Magnetic moments of Mg7Pr13Fe4 (R3m)

The starting structure is that of Mg7Dy13Co4 (R3m), with Dy replaced by Pr, and Co replaced by Fe.

Method
VASP relaxed the atoms and the lattice in PBE, with PBE PAW potentials (Mg, Fe_pv, Pr_3), a 520 eV cutoff, Gaussian smearing of 0.1 eV and 3×3×3 k-points along the computed cell's own vectors. The spins are collinear and spin–orbit coupling is left out, so no moment has an orbital part. An atom's moment is the part within a sphere round it, so the atoms' moments needn't add up to the cell's. In a test, such moments on V to Ni lay typically 0.2 to 0.4 μB from measured ordered moments. In a test, a search of spin orders like the one below ended with antiparallel spins for three in four known antiferromagnets, and with parallel ones for seven in eight ferromagnets.

Computing times, on virtual CPUs of a shared Intel Xeon server
Method | k-points | Work | Runs | Total CPU time
PBE (VASP) | 3×3×3 | 1 cell of 24 atoms, relaxed | 5 | 6.5 h
A total includes any relaxation, mostly from another method's geometry, and further runs for band edges, spin states, other properties or references, whose cells and meshes can differ.

The 4f electrons of Pr are frozen in the core, as in Pr³⁺, so no computed moment includes theirs. By Hund's rules the free ion has 3.2 μB, from spin and orbit together, and a crystal's field can lower that. The PBE formation energy is against the pure elements, each relaxed by the same method, and has no fitted corrections. In a test on known compounds, such values lay typically 0.05 eV per atom from measured enthalpies, and over 0.18 in one case of ten.

Structure
The crystal is trigonal, R3m (No. 160, hexagonal axes), with a = 9.862 Å, c = 23.854 Å. These and the sites are of the conventional cell, and the computed one has 24 atoms.

Element | Site | Position | Spin moment in PBE, without the 4f electrons of Pr (μB)
Mg | 3a | 0, 0, 0.5797 | 0.00
Mg | 9b | 0.1071, 0.2142, 0.4749 | 0.00
Mg | 9b | 0.4072, 0.2036, 0.1453 | 0.00
Fe | 3a | 0, 0, 0.1365 | 0.84
Fe | 9b | 0.3074, 0.1537, 0.2886 | 0.96
Pr | 9b | 0.1258, 0.2517, 0.0644 | −0.08
Pr | 9b | 0.5404, 0.0809, 0.2670 | −0.08
Pr | 3a | 0, 0, 0.3435 | −0.12
Pr | 9b | 0.1252, 0.2505, 0.2162 | −0.11
Pr | 9b | 0.5397, 0.0795, 0.0236 | −0.03

Results
Property | Method and value
Net spin moment of the 24-atom cell, without the 4f electrons of Pr | PBE gives 1.55 μB
Formation energy | PBE gives 0.034 eV/atom
Volume | PBE gives 27.91 Å³ per atom

In PBE the state given has parallel spins, and no gap or one of under 0.1 eV. Its spins started with sizes of 3 μB on Fe. The crystal was first relaxed from a start with parallel spins, and two other patterns of signs were then tried at that geometry. The first state is the one given. The nearest other had antiparallel spins that don't cancel, with a net moment of 0.97 μB for this cell, and lay 3 meV per atom of Fe above it. So small a difference leaves the true order open. The relaxation kept the symmetry of the atoms and their starting spins. Any distortions of under 0.02 Å were then averaged out.

As the formation energy is positive, the crystal is unstable against its elements in this method.